Relaxed structures: HfZrTi2Se8

Biaxial strain was applied to HfZrTi2Se8 in the (0001) plane. Positive strain is tensile. The atoms and the rest of the lattice relaxed, so that the only stress is the imposed one.

HfZrTi2Se8 (P3m1), relaxed in rev-vdW-DF2 (VASP):
{"group": "P3m1", "cell": {"a": 3.643, "c": 24.196}, "sites": [["Hf", "1a", 0, 0, 0.2467], ["Se", "1b", "1/3", "2/3", 0.0584], ["Se", "1b", "1/3", "2/3", 0.3138], ["Se", "1b", "1/3", "2/3", 0.5717], ["Se", "1b", "1/3", "2/3", 0.8153], ["Se", "1c", "2/3", "1/3", 0.1796], ["Se", "1c", "2/3", "1/3", 0.4351], ["Se", "1c", "2/3", "1/3", 0.6915], ["Se", "1c", "2/3", "1/3", 0.9345], ["Ti", "1a", 0, 0, 0.7534], ["Ti", "1a", 0, 0, 0.9964], ["Zr", "1a", 0, 0, 0.5034]]}

HfZrTi2Se8 (P3m1), -1% biaxial strain in the (0001) plane, relaxed in r2SCAN+D3(BJ) (VASP):
{"group": "P3m1", "cell": {"a": 3.627, "c": 24.464}, "sites": [["Hf", "1a", 0, 0, 0.2468], ["Se", "1b", "1/3", "2/3", 0.0574], ["Se", "1b", "1/3", "2/3", 0.3124], ["Se", "1b", "1/3", "2/3", 0.5702], ["Se", "1b", "1/3", "2/3", 0.8139], ["Se", "1c", "2/3", "1/3", 0.1813], ["Se", "1c", "2/3", "1/3", 0.4363], ["Se", "1c", "2/3", "1/3", 0.6925], ["Se", "1c", "2/3", "1/3", 0.9359], ["Ti", "1a", 0, 0, 0.7533], ["Ti", "1a", 0, 0, 0.9966], ["Zr", "1a", 0, 0, 0.5033]]}

HfZrTi2Se8 (P3m1), -1% biaxial strain in the (0001) plane, relaxed in rev-vdW-DF2 (VASP):
{"group": "P3m1", "cell": {"a": 3.606, "c": 24.331}, "sites": [["Hf", "1a", 0, 0, 0.2468], ["Se", "1b", "1/3", "2/3", 0.0588], ["Se", "1b", "1/3", "2/3", 0.3142], ["Se", "1b", "1/3", "2/3", 0.5719], ["Se", "1b", "1/3", "2/3", 0.8155], ["Se", "1c", "2/3", "1/3", 0.1795], ["Se", "1c", "2/3", "1/3", 0.4347], ["Se", "1c", "2/3", "1/3", 0.6911], ["Se", "1c", "2/3", "1/3", 0.9344], ["Ti", "1a", 0, 0, 0.7533], ["Ti", "1a", 0, 0, 0.9966], ["Zr", "1a", 0, 0, 0.5033]]}

HfZrTi2Se8 (P3m1), +1% biaxial strain in the (0001) plane, relaxed in r2SCAN+D3(BJ) (VASP):
{"group": "P3m1", "cell": {"a": 3.7, "c": 24.208}, "sites": [["Hf", "1a", 0, 0, 0.2466], ["Se", "1b", "1/3", "2/3", 0.0563], ["Se", "1b", "1/3", "2/3", 0.3116], ["Se", "1b", "1/3", "2/3", 0.5699], ["Se", "1b", "1/3", "2/3", 0.8136], ["Se", "1c", "2/3", "1/3", 0.1817], ["Se", "1c", "2/3", "1/3", 0.4373], ["Se", "1c", "2/3", "1/3", 0.6935], ["Se", "1c", "2/3", "1/3", 0.9362], ["Ti", "1a", 0, 0, 0.7535], ["Ti", "1a", 0, 0, 0.9963], ["Zr", "1a", 0, 0, 0.5036]]}

HfZrTi2Se8 (P3m1), +1% biaxial strain in the (0001) plane, relaxed in rev-vdW-DF2 (VASP):
{"group": "P3m1", "cell": {"a": 3.679, "c": 24.06}, "sites": [["Hf", "1a", 0, 0, 0.2465], ["Se", "1b", "1/3", "2/3", 0.0578], ["Se", "1b", "1/3", "2/3", 0.3133], ["Se", "1b", "1/3", "2/3", 0.5716], ["Se", "1b", "1/3", "2/3", 0.8152], ["Se", "1c", "2/3", "1/3", 0.1798], ["Se", "1c", "2/3", "1/3", 0.4357], ["Se", "1c", "2/3", "1/3", 0.692], ["Se", "1c", "2/3", "1/3", 0.9346], ["Ti", "1a", 0, 0, 0.7536], ["Ti", "1a", 0, 0, 0.9962], ["Zr", "1a", 0, 0, 0.5036]]}

HfZrTi2Se8 (P3m1), +2% biaxial strain in the (0001) plane, relaxed in r2SCAN+D3(BJ) (VASP):
{"group": "P3m1", "cell": {"a": 3.737, "c": 24.083}, "sites": [["Hf", "1a", 0, 0, 0.2465], ["Se", "1b", "1/3", "2/3", 0.0559], ["Se", "1b", "1/3", "2/3", 0.3111], ["Se", "1b", "1/3", "2/3", 0.5697], ["Se", "1b", "1/3", "2/3", 0.8134], ["Se", "1c", "2/3", "1/3", 0.1818], ["Se", "1c", "2/3", "1/3", 0.4377], ["Se", "1c", "2/3", "1/3", 0.694], ["Se", "1c", "2/3", "1/3", 0.9364], ["Ti", "1a", 0, 0, 0.7537], ["Ti", "1a", 0, 0, 0.9962], ["Zr", "1a", 0, 0, 0.5037]]}

HfZrTi2Se8 (P3m1), +2% biaxial strain in the (0001) plane, relaxed in rev-vdW-DF2 (VASP):
{"group": "P3m1", "cell": {"a": 3.715, "c": 23.927}, "sites": [["Hf", "1a", 0, 0, 0.2464], ["Se", "1b", "1/3", "2/3", 0.0572], ["Se", "1b", "1/3", "2/3", 0.3128], ["Se", "1b", "1/3", "2/3", 0.5715], ["Se", "1b", "1/3", "2/3", 0.8152], ["Se", "1c", "2/3", "1/3", 0.1799], ["Se", "1c", "2/3", "1/3", 0.4362], ["Se", "1c", "2/3", "1/3", 0.6926], ["Se", "1c", "2/3", "1/3", 0.9347], ["Ti", "1a", 0, 0, 0.7538], ["Ti", "1a", 0, 0, 0.996], ["Zr", "1a", 0, 0, 0.5038]]}

HfZrTi2Se8 (P3m1), +2% biaxial strain in the (0001) plane, other dimensions held, relaxed in r2SCAN+D3(BJ) (VASP):
{"group": "P3m1", "cell": {"a": 3.737, "c": 24.334}, "sites": [["Hf", "1a", 0, 0, 0.2465], ["Se", "1b", "1/3", "2/3", 0.0553], ["Se", "1b", "1/3", "2/3", 0.3105], ["Se", "1b", "1/3", "2/3", 0.5691], ["Se", "1b", "1/3", "2/3", 0.8129], ["Se", "1c", "2/3", "1/3", 0.1824], ["Se", "1c", "2/3", "1/3", 0.4384], ["Se", "1c", "2/3", "1/3", 0.6945], ["Se", "1c", "2/3", "1/3", 0.9369], ["Ti", "1a", 0, 0, 0.7537], ["Ti", "1a", 0, 0, 0.9961], ["Zr", "1a", 0, 0, 0.5037]]}

HfZrTi2Se8 (P3m1), +2% biaxial strain in the (0001) plane, other dimensions held, relaxed in rev-vdW-DF2 (VASP):
{"group": "P3m1", "cell": {"a": 3.715, "c": 24.194}, "sites": [["Hf", "1a", 0, 0, 0.2464], ["Se", "1b", "1/3", "2/3", 0.0566], ["Se", "1b", "1/3", "2/3", 0.3122], ["Se", "1b", "1/3", "2/3", 0.5709], ["Se", "1b", "1/3", "2/3", 0.8145], ["Se", "1c", "2/3", "1/3", 0.1806], ["Se", "1c", "2/3", "1/3", 0.437], ["Se", "1c", "2/3", "1/3", 0.6931], ["Se", "1c", "2/3", "1/3", 0.9351], ["Ti", "1a", 0, 0, 0.7538], ["Ti", "1a", 0, 0, 0.9959], ["Zr", "1a", 0, 0, 0.5039]]}
